Crystal record: VTaO4 (Pnc2)

This crystal was modelled from ScTaO4 (Pc; itself made from ZrO2 by substitution) by replacing Sc by V.

We optimised the atoms and lattice with plane-wave PBEsol in our DFT code, keeping the symmetry. We then ran PBEsol+U (VASP; U = 3.25 eV on V d) and r2SCAN (our DFT code) on the result. For comparison we relaxed it with the machine-learned potential PET-OMat-S.

Computing times, on virtual CPUs of a shared Intel Xeon (Granite Rapids) server
Method | k-points | One run
PBEsol (our DFT code) | 6×7×6 | 2.5 min on 2 CPUs
PBEsol+U (VASP) | 6×7×6 | not given
r2SCAN (our DFT code) | 6×7×6 | 1.8 min on 4 CPUs
HSE06 (our DFT code) | 3×4×3 | 5.5 min on 2 CPUs
PET-OMat-S | n/a | under 1 s on 1 CPU
One run is the wall time to compute the 12-atom cell from scratch, at fixed geometry with those k-points, plus any analysis of its bands, orbitals and charges, which differs between methods.

The density of states is a broadened average over interpolated bands, and can be 20% or more from the value at the Fermi level itself. Bulk VTaO4 was computed with parallel spins. At its relaxed geometry under PBEsol, the lower of two antiparallel starts ends within 15 meV per magnetic atom, so the true order is left open.

data_VTaO4
_symmetry_space_group_name_H-M 'Pnc2'
_symmetry_Int_Tables_number 30
_cell_length_a 5.007
_cell_length_b 4.608
_cell_length_c 5.58
_cell_angle_alpha 90
_cell_angle_beta 90
_cell_angle_gamma 90
loop_
_atom_site_label
_atom_site_fract_x
_atom_site_fract_y
_atom_site_fract_z
O1 0.3324 0.2705 0.1316
O2 0.1628 0.7285 0.3738
V1 0.5 0 0.8996
Ta1 0 0 0.5896

At 0 K, PET-OMat-S finds no imaginary vibration in a supercell of 48 atoms.

Property | Method and value
Band gap (eV) | PBEsol gives 0.00, PBEsol+U gives 1.25, r2SCAN gives 0.23
Formation energy (eV/atom) | PBEsol gives −2.638
Spin moment per atom (μB) | PBEsol gives 0.33, PBEsol+U gives 0.33, r2SCAN gives 0.33
Volume per atom (Å³) | PBEsol gives 10.73, PET-OMat-S gives 11.40
Bulk modulus (GPa) | PET-OMat-S gives 192
Density of states within 0.4 eV of E_F (states/eV per atom) | PBEsol gives 0.40

It has no band gap in PBEsol, and the states at the Fermi level are mainly V d.

A sample of this composition has been made, with a cell that fits P42/mnm (quoted by Hiroi, 2015).